Relaxed structures: Sc2InAlN4

In Sc2InAlN4, every Al atom was replaced by Ga or Y. Each began in the structure of Sc2InAlN4, and the atoms and the lattice relaxed within its symmetry.

Sc2InGaN4 (P4mm), unstable to distortion according to a learned potential, relaxed in r2SCAN (VASP):
{"group": "P4mm", "cell": {"a": 3.197, "c": 8.896}, "sites": [["Ga", "1b", 0.5, 0.5, 0.7532], ["In", "1a", 0, 0, 0.5051], ["N", "1a", 0, 0, 0.2436], ["N", "1a", 0, 0, 0.7528], ["N", "1b", 0.5, 0.5, 0.5139], ["N", "1b", 0.5, 0.5, 0.9949], ["Sc", "1a", 0, 0, 0.9906], ["Sc", "1b", 0.5, 0.5, 0.2459]]}

Sc2InGaN4 (P4mm), unstable to distortion according to a learned potential, relaxed in PBEsol (VASP):
{"group": "P4mm", "cell": {"a": 3.18, "c": 8.86}, "sites": [["Ga", "1b", 0.5, 0.5, 0.7537], ["In", "1a", 0, 0, 0.5042], ["N", "1a", 0, 0, 0.2424], ["N", "1a", 0, 0, 0.7532], ["N", "1b", 0.5, 0.5, 0.5135], ["N", "1b", 0.5, 0.5, 0.9964], ["Sc", "1a", 0, 0, 0.9914], ["Sc", "1b", 0.5, 0.5, 0.2453]]}

Sc2InYN4 (P4mm), relaxed in r2SCAN (VASP):
{"group": "P4mm", "cell": {"a": 3.294, "c": 9.328}, "sites": [["In", "1a", 0, 0, 0.4891], ["N", "1a", 0, 0, 0.2435], ["N", "1a", 0, 0, 0.7647], ["N", "1b", 0.5, 0.5, 0.0108], ["N", "1b", 0.5, 0.5, 0.4908], ["Sc", "1a", 0, 0, 0.0068], ["Sc", "1b", 0.5, 0.5, 0.2439], ["Y", "1b", 0.5, 0.5, 0.7504]]}
